Magnetic moments of VIrSi (Pnma)

The starting structure is that of MnIrSi (Pnma), with Mn replaced by V.

Method
VASP relaxed the atoms and the lattice in PBE, with PBE PAW potentials (Si, V_pv, Ir), a 520 eV cutoff, Gaussian smearing of 0.1 eV and 4×7×4 k-points along the computed cell's own vectors. The spins are collinear and spin–orbit coupling is left out, so no moment has an orbital part. An atom's moment is the part within a sphere round it, so the atoms' moments needn't add up to the cell's. In a test, a search of spin orders like the one below ended with antiparallel spins for three in four known antiferromagnets, and with parallel ones for seven in eight ferromagnets.

Computing times, on virtual CPUs of a shared server
Method | k-points | Work | Runs | Total CPU time
PBE (VASP) | 4×7×4 | 1 cell of 12 atoms, relaxed | 7 | 4.8 h
A total includes any relaxation, mostly from another method's geometry, and further runs for band edges, spin states, other properties or references, whose cells and meshes can differ.

The PBE formation energy is against the pure elements, each relaxed by the same method, and has no fitted corrections. In a test on known compounds, such values lay typically 0.05 eV per atom from measured enthalpies, and over 0.18 in one case of ten. It doesn't show whether the crystal is stable against other compounds.

Structure
The crystal is orthorhombic, Pnma (No. 62), with a = 6.188 Å, b = 3.774 Å, c = 7.142 Å. These and the sites are of the conventional cell, and the computed one has 12 atoms.

Element | Site | Position | Spin moment in PBE (μB)
Si | 4c | 0.2387, 3/4, 0.3761 | 0.00
V | 4c | 0.0253, 1/4, 0.1740 | 0.00
Ir | 4c | 0.1502, 1/4, 0.5626 | 0.00

Results
Net spin moment of the 12-atom cell: PBE gives 0.00 μB
Formation energy: PBE gives −0.659 eV/atom
Volume: PBE gives 13.90 Å³ per atom

In PBE the state given has no atom with a moment of 0.1 μB or more, and no gap or one of under 0.1 eV. Its spins started with sizes of 2.5 μB on V. The crystal was first relaxed from a start with parallel spins, and two other patterns of signs were then tried at that geometry. The first state is the one given. The nearest other had no atom with a moment of 0.1 μB or more, with a net moment of 0.00 μB for this cell, and lay within 1 meV per atom of V of it, above or below. So small a difference leaves the true order open. The relaxation kept the symmetry of the atoms and their starting spins. Any distortions of under 0.02 Å were then averaged out.